Relaxed structures from a DFT study of interstitial As in SrTiO3 (Pm-3m)

They can include metastable forms and reference structures, such as a clean host or a free molecule. Learned potentials proposed many of the starting structures, and made any amorphous part.

A periodic cell (AsO36Sr12Ti12, charge +5), relaxed in HSE06:
61
Lattice="3.9067 7.8133 3.9067 3.9067 3.9067 -7.8133 -3.9067 7.8133 -3.9067" pbc="T T T"
O 1.356 11.895 -9.756
Ti 1.938 9.675 -9.744
O 1.814 9.816 -7.782
O -1.829 9.867 -7.818
Sr 3.938 11.696 -7.778
O 2.262 13.7 -7.743
Sr -0.013 11.712 -7.572
O 2.6 5.775 -7.537
As 3.913 5.081 -6.512
Ti -2.03 9.745 -6.02
O 2.59 4.054 -5.876
O -1.848 7.842 -5.887
O 3.894 9.656 -5.907
Ti 5.722 9.733 -5.949
O 5.798 11.701 -5.877
O 3.919 17.356 -5.947
O 1.677 7.853 -5.847
Ti 1.834 9.821 -5.846
O 2.029 11.742 -5.845
Ti 2.022 13.656 -5.787
O 1.894 15.663 -5.839
Ti 1.705 6.073 -5.649
O -0.057 9.912 -5.645
O 4.009 13.743 -5.63
O 3.886 6.236 -5.305
Sr 3.94 11.674 -3.977
O 1.653 5.853 -3.853
Sr -0.151 7.853 -3.867
O 2.072 9.788 -3.897
O 5.859 9.796 -3.922
Sr 0.01 11.796 -3.925
O 1.948 13.679 -3.942
Sr 3.851 15.66 -3.919
Sr 3.947 7.969 -3.752
O -2.59 9.672 -3.633
O 0.045 13.615 -2.151
O 0.004 9.648 -2.113
O 3.931 13.466 -2.146
O 3.891 5.827 -2.012
Ti 5.99 9.692 -2.032
Ti 2.076 9.753 -2.037
O -1.789 11.744 -1.954
O 1.893 11.696 -1.951
Ti 1.956 13.537 -2.018
O -1.815 3.915 -1.897
O 1.813 3.937 -1.882
Ti 1.952 5.877 -1.928
O -0.125 6.115 -1.862
O 2.077 7.855 -1.931
O 3.969 9.935 -1.893
Ti -1.691 9.958 -1.728
Sr 0.012 15.199 -0.632
Sr -0.027 4.054 -0.07
Sr 3.926 7.765 -0.111
O 1.906 5.883 -0.017
O 1.833 9.796 0.021
Sr 0.116 11.737 0.035
Sr 3.865 11.701 0.031
O 1.979 13.677 -0.048
O 3.908 9.64 1.75
Ti 1.975 9.717 1.807

A periodic cell (AsO36Sr12Ti12, charge +4, net moment 1 μB), relaxed in HSE06:
61
Lattice="3.9067 7.8133 3.9067 3.9067 3.9067 -7.8133 -3.9067 7.8133 -3.9067" pbc="T T T"
O 0.052 9.785 -9.825
Ti 1.917 13.795 -9.656
Ti 1.905 9.648 -9.647
Sr -0.066 11.74 -7.874
Sr 3.831 7.756 -7.807
O 1.972 9.838 -7.848
Sr 3.898 11.72 -7.815
O 1.939 13.617 -7.84
Sr 3.846 15.68 -7.801
O 3.989 5.809 -5.962
O 3.937 9.693 -5.962
Ti 5.744 9.756 -5.959
Ti -2.015 9.877 -5.995
Ti 1.865 5.873 -5.857
O 1.998 7.818 -5.871
O 0.079 9.832 -5.9
Ti 1.908 9.817 -5.852
O 5.719 11.726 -5.931
O 0.055 13.606 -5.85
Ti 1.879 13.666 -5.872
Ti 5.728 13.685 -5.913
O 3.912 13.788 -5.92
O 1.925 15.616 -5.879
O 1.915 3.891 -5.793
O 0.035 5.85 -5.844
O 2.074 11.742 -5.83
O -1.737 7.821 -5.642
Sr -0.01 11.68 -3.95
O 2.036 5.859 -3.897
O -1.77 6.085 -3.899
As -2.155 7.827 -3.907
Sr 0.555 7.831 -3.883
Sr 3.902 7.844 -3.893
O -1.718 9.555 -3.908
O 5.742 9.693 -3.917
O 2.025 9.8 -3.9
Sr 3.774 11.688 -3.908
Sr 6.986 11.704 -3.94
O 1.976 13.728 -3.883
O 5.77 13.737 -3.931
Sr 3.89 15.599 -3.879
O 1.983 17.489 -3.889
O -1.764 7.816 -2.164
Ti 1.886 13.565 -2.067
O -1.883 3.935 -2.025
Ti 5.749 9.698 -1.973
O -1.886 11.697 -2.032
O 0.065 1.869 -1.885
O 1.969 3.874 -1.911
O 0.084 5.851 -1.917
Ti 1.919 5.856 -1.926
O 2.038 7.814 -1.919
O 0.072 9.777 -1.9
Ti 1.92 9.758 -1.878
O 3.919 9.79 -1.894
O 1.962 11.76 -1.886
O 0.052 13.772 -1.868
O 2.057 5.837 -0.001
Sr 3.833 7.813 0.005
O 2.01 9.788 0.015
Sr 3.908 11.757 -0.043

A periodic cell (AsO36Sr12Ti12, charge +3), relaxed in HSE06:
61
Lattice="3.9067 7.8133 3.9067 3.9067 3.9067 -7.8133 -3.9067 7.8133 -3.9067" pbc="T T T"
O 0.057 9.788 -9.833
Ti 1.918 9.679 -9.679
Ti 1.927 13.761 -9.683
O 1.979 9.834 -7.855
Sr -0.059 11.731 -7.886
Sr 3.837 7.74 -7.823
O 1.939 13.621 -7.844
Sr 3.85 15.694 -7.813
O 3.988 5.811 -5.955
O 3.935 9.675 -5.977
Ti 5.738 9.733 -5.964
Ti -2.001 9.846 -5.964
O 5.693 11.725 -5.968
O 0.055 5.829 -5.873
O 1.988 7.821 -5.853
Ti 1.907 9.813 -5.868
O 0.099 9.859 -5.93
O 0.06 13.61 -5.862
Ti 1.883 13.667 -5.875
Ti 5.723 13.707 -5.926
O 3.91 13.801 -5.934
O 1.933 15.612 -5.869
O 1.901 3.88 -5.756
Ti 1.863 5.892 -5.842
O 2.095 11.744 -5.831
O -1.676 7.822 -5.664
Sr 0.004 3.95 -3.94
O 2.024 5.874 -3.897
O -1.694 6.063 -3.895
As -2.321 7.827 -3.907
Sr 0.451 7.839 -3.874
Sr 3.893 7.834 -3.889
O -1.663 9.578 -3.908
O 5.713 9.659 -3.919
O 2.018 9.797 -3.898
Sr -0.007 11.673 -3.944
Sr 3.734 11.701 -3.894
Sr 6.85 11.704 -3.938
O 1.978 13.725 -3.88
O 5.762 13.775 -3.942
Sr 3.893 15.605 -3.876
O 1.993 17.473 -3.884
O -1.697 7.818 -2.135
O -1.877 3.944 -2.037
O -1.881 11.689 -2.035
Ti 1.9 13.598 -2.035
O 0.072 1.871 -1.886
O 1.99 3.866 -1.923
O 0.107 5.814 -1.878
Ti 1.924 5.849 -1.926
O 2.019 7.813 -1.913
Ti 5.745 9.691 -1.946
O 0.091 9.814 -1.87
Ti 1.921 9.76 -1.886
O 3.919 9.776 -1.89
O 1.983 11.768 -1.89
O 0.058 13.775 -1.852
O 2.089 5.824 0.001
Sr -0.016 7.816 -0.019
Sr 3.838 7.812 0.027
O 2.033 9.801 0.016

A periodic cell (AsO36Sr12Ti12, charge +2, net moment 1 μB), relaxed in HSE06:
61
Lattice="3.9067 7.8133 3.9067 3.9067 3.9067 -7.8133 -3.9067 7.8133 -3.9067" pbc="T T T"
As -0.013 11.748 -9.612
O 1.931 9.768 -7.857
Sr 3.924 7.796 -7.793
Sr -0.003 7.914 -7.758
Sr 3.875 11.76 -7.759
O 1.915 13.719 -7.847
Sr 0.009 11.775 -7.005
O 3.899 5.927 -5.957
O 3.912 17.586 -6.008
O 0.017 5.882 -5.879
O 3.892 9.728 -5.896
O 5.786 11.749 -5.89
O 3.907 13.769 -5.942
Ti 1.874 5.979 -5.799
O 1.943 7.832 -5.849
Ti -1.959 9.782 -5.774
O 0.011 9.751 -5.772
Ti 5.808 9.779 -5.826
O 2.056 11.746 -5.806
Ti 2.036 13.735 -5.758
Ti 5.838 13.728 -5.824
O 1.958 15.667 -5.849
Ti 2.008 9.773 -5.743
O 2.017 2.072 -3.97
O -1.995 9.722 -3.95
O 5.825 9.719 -3.982
O 5.829 13.783 -3.989
Sr 0.06 3.922 -3.856
O 1.985 5.825 -3.942
Sr 3.897 7.782 -3.858
Sr -0.041 7.866 -3.869
O 2.003 9.774 -3.916
Sr 3.934 11.745 -3.886
O 2.045 13.695 -3.938
Sr 0.026 11.776 -3.767
O 5.859 11.75 -2.151
O -0.009 13.679 -2.057
O 1.957 15.655 -2.074
O -0.004 5.896 -2.002
O -1.896 7.842 -2.009
O 1.924 7.847 -2.003
O -0.004 9.827 -1.995
O 1.967 11.742 -2
O 1.893 3.934 -1.854
Ti -1.862 5.813 -1.891
Ti 1.929 5.955 -1.852
Ti 5.784 9.717 -1.903
Ti 1.961 9.803 -1.886
O 3.915 9.784 -1.948
Ti -1.874 9.87 -1.89
Ti 1.984 13.669 -1.913
O 3.905 5.957 -1.834
O 1.931 9.78 -0.059
O 1.969 13.727 -0.086
O 1.869 5.944 -0.021
Sr 3.888 7.823 -0.018
Sr 0.029 11.799 0.022
O 1.981 11.764 1.848
O 1.958 3.919 1.852
O 3.892 9.783 1.858
Sr 3.896 7.808 3.336

A periodic cell (AsO36Sr12Ti12, charge +1), relaxed in HSE06:
61
Lattice="3.9067 7.8133 3.9067 3.9067 3.9067 -7.8133 -3.9067 7.8133 -3.9067" pbc="T T T"
As 0.003 11.766 -9.78
Ti 2.025 9.731 -9.688
O 1.949 5.942 -7.883
Sr 3.921 7.78 -7.789
Sr 0.001 7.902 -7.757
O 1.955 9.737 -7.837
Sr 3.888 11.761 -7.761
O 1.955 13.755 -7.831
Sr 0.012 11.78 -7.117
O 0.008 5.914 -5.871
O 3.892 6.055 -5.86
O 3.892 9.701 -5.873
O 5.756 11.748 -5.921
O 3.907 13.791 -5.911
O 3.902 17.452 -5.909
Ti 1.903 5.972 -5.772
O 1.891 7.839 -5.835
Ti -1.941 9.796 -5.78
O 0.004 9.781 -5.779
Ti 2.005 9.777 -5.753
Ti 5.814 9.753 -5.831
O 2.056 11.742 -5.842
Ti 2.026 13.748 -5.77
Ti 5.835 13.741 -5.827
O 1.909 15.655 -5.828
O 5.854 9.74 -3.978
O 1.989 2.046 -3.944
Sr 0.055 3.922 -3.864
O 1.952 5.852 -3.919
Sr -0.05 7.86 -3.865
O -2.016 9.708 -3.943
O 1.992 9.794 -3.914
Sr 3.957 11.747 -3.886
O 2.035 13.667 -3.939
Sr 3.907 7.798 -3.849
Sr 0.038 11.777 -3.801
O -0.007 13.653 -2.094
O 1.979 15.659 -2.096
O -0.009 5.851 -2.003
O 1.893 7.843 -1.99
O 0.003 9.874 -2.01
O 2.007 11.746 -1.981
O 5.716 11.741 -2.048
O 1.912 3.928 -1.867
Ti 1.916 5.94 -1.859
O 3.894 5.943 -1.852
O -1.771 7.85 -1.918
O 3.9 9.73 -1.945
Ti 5.818 9.749 -1.871
Ti 1.972 9.801 -1.891
Ti -1.867 9.855 -1.878
Ti 2.013 13.662 -1.921
O 1.912 9.786 -0.056
O 1.937 13.75 -0.074
O 1.858 5.931 -0.026
Sr 3.893 7.826 -0.048
Sr 0.031 11.812 0.021
O 1.982 3.929 1.848
O 3.892 9.804 1.834
O 1.998 11.756 1.857
Sr 3.894 7.803 3.198

A periodic cell (AsO36Sr12Ti12, net moment 1 μB), relaxed in HSE06:
61
Lattice="3.9067 7.8133 3.9067 3.9067 3.9067 -7.8133 -3.9067 7.8133 -3.9067" pbc="T T T"
O -0.001 10.08 -9.802
Ti 1.963 9.896 -9.745
Sr -0.047 7.874 -7.811
O -1.876 9.771 -7.797
O 1.906 9.794 -7.81
Sr 3.919 11.729 -7.761
O 2.039 13.678 -7.84
Sr 3.927 15.69 -7.771
Sr 0.018 11.554 -7.278
O -0.06 5.962 -5.894
Ti 1.814 5.976 -5.861
O 1.733 7.879 -5.92
O 3.913 9.675 -5.913
O 2.081 15.615 -5.887
As 3.923 4.836 -5.841
O 3.889 6.594 -5.829
Ti -1.984 9.738 -5.793
Ti 1.988 9.723 -5.793
O 1.968 11.696 -5.805
O 3.917 13.597 -5.84
Ti 1.978 13.73 -5.84
Ti 5.814 13.733 -5.85
O 5.737 15.611 -5.835
O -0.028 9.779 -5.695
Sr 3.91 11.727 -3.958
Sr -0.026 3.897 -3.862
O 1.916 5.892 -3.929
Sr -0.003 7.846 -3.915
O 2.079 9.704 -3.902
O -2.036 9.767 -3.876
O 5.846 9.789 -3.936
Sr 0.046 11.762 -3.873
O 5.867 13.643 -3.903
O 1.971 13.701 -3.931
Sr 3.966 7.855 -3.77
O 0.081 9.855 -2.054
O 0.022 5.66 -1.975
Ti 1.891 5.857 -1.964
O 3.934 5.898 -1.972
O -1.494 7.72 -1.962
O 2.066 11.712 -2.012
Ti 1.973 13.613 -1.967
O 0.041 13.664 -2.047
O 1.913 15.65 -1.975
O 1.99 3.892 -1.92
O 1.847 7.78 -1.92
O 3.887 9.54 -1.868
Ti 2.013 9.734 -1.916
Ti -1.772 9.886 -1.93
Ti 5.851 9.9 -1.92
O 5.39 11.629 -1.943
O -1.724 11.782 -1.949
Sr -0.037 3.94 -0.107
O 1.94 5.835 -0.024
Sr 3.911 7.787 -0.034
O 1.899 9.817 -0.015
O 1.925 13.642 -0.034
Ti 1.916 5.822 1.904
O 1.965 7.79 1.872
O 3.882 9.799 1.909
Sr 3.857 7.654 3.422

A periodic cell (AsO36Sr12Ti12, charge -1), relaxed in HSE06:
61
Lattice="3.9067 7.8133 3.9067 3.9067 3.9067 -7.8133 -3.9067 7.8133 -3.9067" pbc="T T T"
Ti 1.956 9.887 -9.751
O 0.004 10.052 -9.837
Sr -0.022 7.874 -7.807
O -1.869 9.793 -7.809
O 1.898 9.821 -7.808
Sr 3.914 11.726 -7.754
O 2.061 13.679 -7.805
Sr 3.915 15.692 -7.794
Sr 0.044 11.621 -7.213
Ti 1.894 5.912 -5.868
O -0.044 5.972 -5.905
O 1.793 7.872 -5.929
O 3.911 9.694 -5.917
Ti 5.811 13.735 -5.851
O 2.091 15.632 -5.88
As 3.903 4.702 -5.821
O 3.912 6.548 -5.817
Ti 1.997 9.698 -5.804
Ti -1.965 9.755 -5.808
O 1.977 11.71 -5.765
O 3.915 13.615 -5.833
Ti 1.989 13.74 -5.847
O 5.732 15.636 -5.846
O -0.015 9.75 -5.713
Sr 3.904 11.72 -3.971
Sr -0.04 3.901 -3.86
O 1.865 5.935 -3.889
Sr 0.011 7.836 -3.94
O 2.07 9.681 -3.898
O -1.994 9.803 -3.908
O 5.825 9.801 -3.934
O 1.968 13.72 -3.923
O 5.842 13.676 -3.935
Sr 3.959 7.84 -3.791
Sr 0.032 11.746 -3.842
Ti 1.87 5.869 -1.967
O 3.929 5.933 -1.96
O -1.449 7.723 -1.977
O 0.07 9.877 -2.043
O 2.08 11.715 -2.027
O 0.037 13.634 -2.032
Ti 2.012 13.625 -1.979
O 1.914 15.657 -1.994
O 1.996 3.901 -1.916
O 0.013 5.644 -1.934
O 1.821 7.788 -1.88
O 3.885 9.524 -1.862
Ti 1.966 9.74 -1.921
Ti -1.869 9.811 -1.942
Ti 5.82 9.893 -1.923
O 5.343 11.636 -1.949
O -1.773 11.772 -1.934
Sr -0.028 3.914 -0.078
O 1.951 5.825 -0.008
Sr 3.901 7.779 -0.046
O 1.891 9.846 -0.017
O 1.964 13.651 -0.038
Ti 1.935 5.795 1.906
O 1.96 7.815 1.854
O 3.889 9.82 1.901
Sr 3.862 7.694 3.374

A periodic cell (AsO36Sr12Ti12, charge +5), relaxed in DD-RSH-CAM:
61
Lattice="3.9067 7.8133 3.9067 3.9067 3.9067 -7.8133 -3.9067 7.8133 -3.9067" pbc="T T T"
Ti 1.928 9.66 -9.742
O 1.348 11.908 -9.742
O 1.82 9.803 -7.786
O -1.838 9.86 -7.83
Sr 3.932 11.687 -7.781
O 2.258 13.706 -7.74
Sr -0.01 11.71 -7.566
O 2.612 5.777 -7.5
As 3.912 5.076 -6.492
Ti -2.025 9.752 -6.04
O 2.6 4.06 -5.865
O -1.86 7.847 -5.891
O 3.897 9.668 -5.907
Ti 5.729 9.733 -5.948
O 5.81 11.702 -5.887
O 3.919 17.352 -5.944
O 1.683 7.856 -5.833
Ti 1.841 9.815 -5.845
O 2.019 11.74 -5.847
Ti 2.026 13.65 -5.796
O 1.901 15.659 -5.841
O -0.06 9.907 -5.666
Ti 1.709 6.081 -5.638
O 4.012 13.731 -5.646
O 3.884 6.226 -5.295
Sr 3.939 11.674 -3.98
Sr -0.159 7.856 -3.862
O 2.059 9.79 -3.901
O 5.865 9.798 -3.922
Sr 0.01 11.8 -3.932
O 1.96 13.672 -3.943
Sr 3.852 15.653 -3.919
O 1.659 5.862 -3.848
Sr 3.941 7.969 -3.753
O -2.606 9.672 -3.599
O -0.002 9.663 -2.103
O 3.934 13.484 -2.128
O 0.051 13.616 -2.143
O 3.89 5.83 -2.002
Ti 5.989 9.679 -2.034
Ti 2.068 9.759 -2.039
O 1.908 11.699 -1.958
Ti 1.962 13.544 -2.027
O -1.823 3.907 -1.907
O 1.817 3.931 -1.894
Ti 1.944 5.885 -1.929
O -0.129 6.098 -1.863
O 2.066 7.853 -1.934
O 3.966 9.918 -1.909
O -1.798 11.749 -1.946
Ti -1.697 9.966 -1.721
Sr 0.017 15.214 -0.632
Sr -0.024 4.046 -0.081
Sr 3.927 7.758 -0.117
O 1.904 5.877 -0.017
O 1.843 9.795 0.009
Sr 0.123 11.745 0.027
Sr 3.865 11.707 0.026
O 1.973 13.676 -0.047
O 3.907 9.649 1.754
Ti 1.98 9.713 1.787

A periodic cell (AsO36Sr12Ti12, charge +4, net moment 1 μB), relaxed in DD-RSH-CAM:
61
Lattice="3.9067 7.8133 3.9067 3.9067 3.9067 -7.8133 -3.9067 7.8133 -3.9067" pbc="T T T"
O 0.054 9.779 -9.814
Ti 1.927 13.796 -9.652
Ti 1.918 9.648 -9.645
Sr -0.065 11.746 -7.873
Sr 3.832 7.754 -7.801
O 1.977 9.833 -7.848
Sr 3.907 11.72 -7.811
O 1.945 13.624 -7.839
Sr 3.848 15.68 -7.797
Ti 5.751 9.752 -5.957
Ti -2.005 9.879 -5.996
O 3.989 5.817 -5.942
Ti 1.872 5.875 -5.855
O 1.992 7.818 -5.87
O 3.937 9.705 -5.95
O 0.077 9.824 -5.899
Ti 1.913 9.819 -5.857
O 5.735 11.724 -5.933
Ti 1.887 13.669 -5.871
Ti 5.737 13.688 -5.916
O 3.914 13.771 -5.914
O 1.931 15.616 -5.877
O 1.91 3.891 -5.795
O 0.035 5.855 -5.849
O 2.055 11.741 -5.833
O 0.052 13.62 -5.85
O -1.76 7.82 -5.633
Sr 0.008 3.943 -3.95
Sr -0.006 11.684 -3.951
O 2.022 5.862 -3.899
O -1.786 6.095 -3.9
As -2.147 7.826 -3.906
Sr 0.552 7.836 -3.882
Sr 3.905 7.847 -3.889
O -1.738 9.546 -3.908
O 5.75 9.692 -3.913
O 2.018 9.798 -3.902
Sr 3.773 11.683 -3.916
Sr 6.972 11.702 -3.936
O 1.979 13.723 -3.884
O 5.78 13.736 -3.932
Sr 3.897 15.596 -3.881
O 1.983 17.494 -3.889
O -1.776 7.817 -2.175
Ti 1.897 13.563 -2.07
O -1.898 3.935 -2.023
Ti 5.758 9.696 -1.965
O -1.9 11.697 -2.031
O 0.067 1.89 -1.902
O 1.979 3.875 -1.917
O 0.079 5.842 -1.92
Ti 1.925 5.855 -1.924
O 2.022 7.815 -1.92
O 0.068 9.786 -1.904
Ti 1.927 9.761 -1.878
O 3.918 9.777 -1.894
O 1.974 11.758 -1.889
O 0.054 13.748 -1.887
O 2.039 5.838 -0.002
Sr 3.831 7.812 0.002
O 1.998 9.786 0.013

A periodic cell (AsO36Sr12Ti12, charge +3), relaxed in DD-RSH-CAM:
61
Lattice="3.9067 7.8133 3.9067 3.9067 3.9067 -7.8133 -3.9067 7.8133 -3.9067" pbc="T T T"
O 0.065 9.782 -9.817
Ti 1.931 9.68 -9.68
Ti 1.938 13.762 -9.68
O 1.983 9.826 -7.856
Sr -0.06 11.735 -7.882
Sr 3.834 7.742 -7.822
O 1.946 13.629 -7.841
Sr 3.849 15.694 -7.814
O 3.94 9.687 -5.967
Ti 5.749 9.727 -5.961
Ti -1.988 9.848 -5.964
O 5.71 11.724 -5.97
O 0.061 5.838 -5.873
O 3.993 5.819 -5.938
O 1.983 7.821 -5.854
O 0.103 9.848 -5.928
Ti 1.917 9.814 -5.873
O 0.06 13.625 -5.86
Ti 1.892 13.671 -5.875
Ti 5.735 13.711 -5.929
O 3.918 13.786 -5.928
O 1.938 15.612 -5.868
O 1.895 3.88 -5.756
Ti 1.873 5.896 -5.837
O 2.076 11.744 -5.83
O -1.699 7.822 -5.658
Sr -0.001 3.952 -3.939
O 2.013 5.877 -3.897
O -1.711 6.073 -3.897
As -2.326 7.826 -3.906
Sr 0.445 7.847 -3.871
Sr 3.89 7.838 -3.891
O -1.684 9.569 -3.908
O 5.724 9.657 -3.914
O 2.015 9.799 -3.9
Sr -0.015 11.673 -3.944
Sr 3.73 11.694 -3.902
Sr 6.837 11.7 -3.935
O 1.982 13.714 -3.881
O 5.77 13.774 -3.942
Sr 3.888 15.602 -3.875
O 1.991 17.478 -3.884
O -1.712 7.819 -2.143
O -1.893 3.943 -2.035
O -1.894 11.69 -2.038
Ti 1.914 13.597 -2.037
O 0.082 1.895 -1.904
O 1.999 3.868 -1.929
O 0.105 5.808 -1.887
Ti 1.928 5.847 -1.924
O 2.009 7.815 -1.913
Ti 5.755 9.687 -1.937
O 0.089 9.82 -1.878
Ti 1.924 9.765 -1.886
O 3.922 9.761 -1.888
O 1.997 11.767 -1.898
O 0.067 13.749 -1.874
O 2.068 5.826 0.001
Sr -0.016 7.815 -0.016
Sr 3.833 7.807 0.029
O 2.02 9.797 0.012

A periodic cell (AsO36Sr12Ti12, charge +2, net moment 1 μB), relaxed in DD-RSH-CAM:
61
Lattice="3.9067 7.8133 3.9067 3.9067 3.9067 -7.8133 -3.9067 7.8133 -3.9067" pbc="T T T"
As -0.017 11.747 -9.606
O 1.941 9.782 -7.857
Sr -0.005 7.92 -7.763
Sr 3.876 11.759 -7.761
O 1.929 13.707 -7.846
Sr 0.016 11.777 -6.997
O 3.911 17.595 -5.997
O 0.017 5.888 -5.885
O 3.898 5.915 -5.947
O 1.95 7.835 -5.866
O 3.894 9.74 -5.886
O 5.796 11.749 -5.903
O 3.909 13.759 -5.928
O 1.965 15.665 -5.865
Ti 1.87 5.984 -5.817
Ti -1.961 9.781 -5.786
O 0.011 9.75 -5.783
Ti 2.009 9.768 -5.752
Ti 5.805 9.777 -5.839
O 2.05 11.747 -5.79
Ti 2.038 13.738 -5.766
Ti 5.836 13.728 -5.835
O 1.997 2.036 -3.968
O 5.826 9.74 -3.977
O 5.83 13.762 -3.983
Sr 0.063 3.92 -3.86
O 1.968 5.862 -3.94
Sr 3.897 7.776 -3.864
Sr -0.043 7.867 -3.877
O -1.981 9.752 -3.949
O 1.995 9.755 -3.916
Sr 3.937 11.746 -3.893
O 2.035 13.716 -3.938
Sr 0.022 11.779 -3.766
O 5.857 11.749 -2.108
O -0.005 5.899 -1.99
O -1.91 7.843 -2.027
O 1.92 7.849 -1.969
O -0.003 9.829 -1.99
O 3.913 9.774 -1.952
O 1.975 11.741 -2.016
O -0.005 13.673 -2.045
O 1.96 15.655 -2.04
O 1.892 3.936 -1.878
Ti -1.861 5.813 -1.901
Ti 1.923 5.956 -1.863
Ti 5.777 9.711 -1.919
Ti 1.96 9.802 -1.897
Ti -1.871 9.869 -1.901
Ti 1.988 13.665 -1.923
O 3.903 5.961 -1.844
O 1.937 9.805 -0.054
O 1.978 13.699 -0.084
Sr 0.021 3.884 0.014
O 1.877 5.92 -0.018
Sr 3.889 7.82 -0.02
Sr 0.031 11.803 0.019
O 1.953 3.92 1.879
O 3.894 9.786 1.876
O 1.977 11.764 1.878
Sr 3.892 7.805 3.333

A periodic cell (AsO36Sr12Ti12, charge +1), relaxed in DD-RSH-CAM:
61
Lattice="3.9067 7.8133 3.9067 3.9067 3.9067 -7.8133 -3.9067 7.8133 -3.9067" pbc="T T T"
As -0.012 11.765 -9.776
Ti 2.025 9.735 -9.69
Sr 3.921 7.773 -7.79
Sr 0 7.909 -7.76
O 1.962 9.769 -7.836
Sr 3.886 11.758 -7.763
O 1.958 13.724 -7.83
Sr 0.027 11.784 -7.119
O 0.009 5.916 -5.876
O 3.888 6.044 -5.858
O 1.899 7.843 -5.868
O 3.893 9.715 -5.866
O 5.769 11.749 -5.945
O 3.908 13.779 -5.908
O 1.915 15.651 -5.86
O 3.901 17.458 -5.901
Ti 1.897 5.977 -5.786
Ti -1.941 9.798 -5.792
O 0.006 9.783 -5.791
Ti 2.003 9.772 -5.757
Ti 5.808 9.751 -5.841
O 2.048 11.742 -5.81
Ti 2.028 13.747 -5.775
Ti 5.833 13.744 -5.838
O 5.853 9.771 -3.973
O 5.851 13.726 -3.974
O 1.972 2.006 -3.946
Sr 0.053 3.921 -3.862
O 1.939 5.896 -3.919
Sr 3.908 7.791 -3.853
Sr -0.051 7.861 -3.869
O -1.997 9.749 -3.943
O 1.981 9.758 -3.914
Sr 3.965 11.748 -3.885
O 2.029 13.703 -3.941
Sr 0.028 11.776 -3.797
O -0.001 13.648 -2.084
O 1.987 15.659 -2.058
O -1.912 3.943 -2.008
O -0.009 5.85 -1.991
O -1.773 7.853 -1.951
O 3.899 9.725 -1.952
O 0.005 9.878 -1.995
O 2.016 11.744 -2.014
O 5.72 11.74 -2.002
O 1.914 3.931 -1.901
Ti 1.911 5.938 -1.867
O 3.892 5.945 -1.857
O 1.888 7.845 -1.945
Ti 5.809 9.738 -1.885
Ti -1.867 9.849 -1.883
Ti 1.969 9.803 -1.898
Ti 2.014 13.658 -1.93
Sr 3.893 7.822 -0.054
O 1.925 9.824 -0.051
O 1.949 13.713 -0.074
O 1.865 5.892 -0.021
Sr 0.03 11.819 0.023
O 1.974 3.929 1.892
O 3.895 9.809 1.852
Sr 3.89 7.802 3.194

A periodic cell (AsO36Sr12Ti12, net moment 1 μB), relaxed in DD-RSH-CAM:
61
Lattice="3.9067 7.8133 3.9067 3.9067 3.9067 -7.8133 -3.9067 7.8133 -3.9067" pbc="T T T"
O -0.001 10.047 -9.792
Ti 1.967 9.889 -9.747
Sr -0.044 7.875 -7.814
O -1.893 9.767 -7.794
O 1.916 9.784 -7.808
Sr 3.92 11.73 -7.77
O 2.04 13.693 -7.839
Sr 3.927 15.69 -7.766
Sr 0.017 11.548 -7.286
O -0.065 5.954 -5.889
Ti 1.799 5.988 -5.861
O 1.728 7.884 -5.906
O 3.913 9.676 -5.903
O 0.026 13.701 -5.881
Ti 5.815 13.73 -5.852
O 2.064 15.608 -5.875
As 3.922 4.86 -5.844
O 3.882 6.603 -5.835
Ti -1.983 9.74 -5.795
Ti 1.988 9.724 -5.797
O 1.97 11.697 -5.816
O 3.916 13.605 -5.85
Ti 1.983 13.726 -5.842
O 5.753 15.606 -5.845
O -0.028 9.778 -5.714
Sr 3.913 11.729 -3.952
Sr -0.023 3.899 -3.866
O 1.907 5.898 -3.928
Sr -0.006 7.851 -3.912
O 2.066 9.716 -3.902
O -2.003 9.78 -3.875
O 5.853 9.78 -3.936
Sr 0.047 11.762 -3.877
O 1.97 13.69 -3.93
O 5.846 13.662 -3.901
Sr 3.962 7.856 -3.769
O 0.04 13.666 -2.05
O 0.026 5.664 -1.974
Ti 1.892 5.857 -1.967
O -1.499 7.709 -1.959
O 0.086 9.845 -2.035
O 2.055 11.712 -2.003
O -1.722 11.785 -1.956
Ti 1.971 13.616 -1.97
O 1.915 15.65 -1.968
O 1.986 3.892 -1.928
O 1.86 7.779 -1.924
O 3.884 9.547 -1.88
Ti 2.014 9.737 -1.919
Ti -1.76 9.898 -1.93
Ti 5.848 9.895 -1.922
O 5.395 11.617 -1.946
Sr -0.036 3.946 -0.112
O 1.937 5.84 -0.023
Sr 3.912 7.789 -0.039
O 1.919 9.805 -0.012
O 1.92 13.643 -0.033
Ti 1.917 5.822 1.902
O 1.96 7.79 1.887
O 3.885 9.794 1.936
Sr 3.858 7.643 3.421
